Computed properties of NaTlIn2Cl4 (P2/m)

This crystal was built from RbTlIn2Cl4 (P2/m) by replacing Rb by Na.

We optimised the atoms and lattice with plane-wave r2SCAN in our DFT code, keeping the symmetry. We then ran G0W0@HSE06 (VASP) on the result. For comparison we relaxed it with PBEsol (our DFT code).

Computing times, on virtual CPUs of a shared AMD EPYC server
Method | k-points | One run
r2SCAN (our DFT code) | 3×5×3 | 34 s on 1 CPU
PBEsol (our DFT code) | 3×5×3 | 22 s on 1 CPU
r2SCAN+rVV10 (our DFT code) | 3×5×3 | 21 s on 1 CPU
TASK (VASP) | 3×5×3 | not given
HSE06 (VASP) | 2×3×2 | not given
DD-RSH-CAM (VASP) | 2×3×2 | not given
G0W0@HSE06 (VASP) | 2×2×2 | not given
evGW0@r2SCAN (VASP) | 2×4×2 | not given
One run is the wall time to compute the 8-atom cell from scratch, at fixed geometry with those k-points, plus any analysis of its bands, orbitals and charges, which differs between methods. One run of DD-RSH-CAM (VASP) leaves out the run for its permittivity.

The G0W0@HSE06 gap is rough, as its basis and k-mesh aren't fully converged. Spin-orbit coupling is left out of the properties listed below, though the crystal holds Tl.

The crystal is monoclinic (P2/m). Its primitive cell in extended XYZ format, in Å:
8
Lattice="-7.7167 -0.0695 0 0 0 -4.3349 2.5084 -7.2165 0" pbc="T T T"
Cl 0.117 -5.568 0
Cl -5.326 -1.718 0
Cl -1.186 -1.64 -2.167
Cl -4.022 -5.646 -2.167
Na 0 0 0
In -3.858 -0.035 -2.167
In -2.604 -3.643 0
Tl 1.254 -3.608 -2.167

Property | Method and value
Band gap (eV) | r2SCAN gives 1.71, G0W0@HSE06 gives 2.86, PBEsol gives 1.32
Formation energy (eV/atom) | r2SCAN gives −1.243, PBEsol gives −1.063
Volume per atom (Å³) | r2SCAN gives 30.27, PBEsol gives 29.09
Bulk modulus (GPa) | PBEsol gives 23

In r2SCAN the gap is nearly direct; the valence edge is mainly Cl p and In s; the conduction edge is mainly In p. The self-consistent evGW0@r2SCAN in the program VASP gives a band gap of 2.94 eV. Local-orbital vdW-DF2 in the program SIESTA disagrees on the volume per atom, giving 33.27 Å³.

At 0 K, r2SCAN finds it unstable, with imaginary vibration at the zone centre (down to 36i cm⁻¹).